Relaxed structures: Mg2Ni3In

In Mg2Ni3In, every Mg atom was replaced by Al, Zn or Ag. Each began in the structure of Mg2Ni3In, and the atoms and the lattice relaxed within its symmetry.

Mg2Ni3In (R-3m), relaxed in PBEsol (our DFT code):
{"group": "R-3m", "cell": {"a": 5.027, "c": 12.236}, "sites": [["In", "3a", 0, 0, 0], ["Mg", "6c", 0, 0, 0.3824], ["Ni", "9d", 0, 0.5, 0.5]]}

Mg2Ni3In (R-3m), relaxed in LDA (VASP):
{"group": "R-3m", "cell": {"a": 4.967, "c": 12.114}, "sites": [["In", "3a", 0, 0, 0], ["Mg", "6c", 0, 0, 0.3826], ["Ni", "9d", 0, 0.5, 0.5]]}

Mg2Ni3In (R-3m), relaxed in r2SCAN+rVV10 (our DFT code):
{"group": "R-3m", "cell": {"a": 5.027, "c": 12.243}, "sites": [["In", "3a", 0, 0, 0], ["Mg", "6c", 0, 0, 0.3825], ["Ni", "9d", 0, 0.5, 0.5]]}

Al2Ni3In (R-3m), unstable to distortion according to a learned potential, relaxed in PBEsol (our DFT code):
{"group": "R-3m", "cell": {"a": 4.86, "c": 12.181}, "sites": [["Al", "6c", 0, 0, 0.3905], ["In", "3a", 0, 0, 0], ["Ni", "9d", 0, 0.5, 0.5]]}

Al2Ni3In (R-3m), unstable to distortion according to a learned potential, relaxed in LDA (VASP):
{"group": "R-3m", "cell": {"a": 4.814, "c": 12.089}, "sites": [["Al", "6c", 0, 0, 0.3908], ["In", "3a", 0, 0, 0], ["Ni", "9d", 0, 0.5, 0.5]]}

Al2Ni3In (R-3m), unstable to distortion according to a learned potential, relaxed in r2SCAN+rVV10 (our DFT code):
{"group": "R-3m", "cell": {"a": 4.857, "c": 12.145}, "sites": [["Al", "6c", 0, 0, 0.39], ["In", "3a", 0, 0, 0], ["Ni", "9d", 0, 0.5, 0.5]]}

Zn2Ni3In (R-3m), unstable to distortion according to a learned potential, relaxed in PBEsol (our DFT code):
{"group": "R-3m", "cell": {"a": 4.807, "c": 12.506}, "sites": [["In", "3a", 0, 0, 0], ["Ni", "9d", 0, 0.5, 0.5], ["Zn", "6c", 0, 0, 0.3996]]}

Zn2Ni3In (R-3m), unstable to distortion according to a learned potential, relaxed in LDA (VASP):
{"group": "R-3m", "cell": {"a": 4.745, "c": 12.443}, "sites": [["In", "3a", 0, 0, 0], ["Ni", "9d", 0, 0.5, 0.5], ["Zn", "6c", 0, 0, 0.4008]]}

Zn2Ni3In (R-3m), unstable to distortion according to a learned potential, relaxed in r2SCAN+rVV10 (our DFT code):
{"group": "R-3m", "cell": {"a": 4.793, "c": 12.594}, "sites": [["In", "3a", 0, 0, 0], ["Ni", "9d", 0, 0.5, 0.5], ["Zn", "6c", 0, 0, 0.4011]]}

Ag2Ni3In (R-3m), relaxed in PBEsol (our DFT code):
{"group": "R-3m", "cell": {"a": 4.838, "c": 12.691}, "sites": [["Ag", "6c", 0, 0, 0.3852], ["In", "3a", 0, 0, 0], ["Ni", "9d", 0, 0.5, 0.5]]}

Ag2Ni3In (R-3m), relaxed in LDA (VASP):
{"group": "R-3m", "cell": {"a": 4.781, "c": 12.568}, "sites": [["Ag", "6c", 0, 0, 0.3856], ["In", "3a", 0, 0, 0], ["Ni", "9d", 0, 0.5, 0.5]]}

Ag2Ni3In (R-3m), relaxed in r2SCAN+rVV10 (our DFT code):
{"group": "R-3m", "cell": {"a": 4.844, "c": 12.729}, "sites": [["Ag", "6c", 0, 0, 0.3855], ["In", "3a", 0, 0, 0], ["Ni", "9d", 0, 0.5, 0.5]]}

Ag2Ni3In (R-3m), held on the lattice of Mg2Ni3In, relaxed in r2SCAN (our DFT code):
{"group": "R-3m", "cell": {"a": 5.046, "c": 12.269}, "sites": [["Ag", "6c", 0, 0, 0.3814], ["In", "3a", 0, 0, 0], ["Ni", "9d", 0, 0.5, 0.5]]}

Ag2Ni3In (R-3m), held on the lattice of Mg2Ni3In, relaxed in PBEsol (our DFT code):
{"group": "R-3m", "cell": {"a": 5.027, "c": 12.236}, "sites": [["Ag", "6c", 0, 0, 0.3813], ["In", "3a", 0, 0, 0], ["Ni", "9d", 0, 0.5, 0.5]]}

Ag2Ni3In (R-3m), held on the lattice of Mg2Ni3In, relaxed in LDA (VASP):
{"group": "R-3m", "cell": {"a": 4.967, "c": 12.114}, "sites": [["Ag", "6c", 0, 0, 0.3816], ["In", "3a", 0, 0, 0], ["Ni", "9d", 0, 0.5, 0.5]]}

Ag2Ni3In (R-3m), held on the lattice of Mg2Ni3In, relaxed in r2SCAN+rVV10 (our DFT code):
{"group": "R-3m", "cell": {"a": 5.027, "c": 12.242}, "sites": [["Ag", "6c", 0, 0, 0.3812], ["In", "3a", 0, 0, 0], ["Ni", "9d", 0, 0.5, 0.5]]}
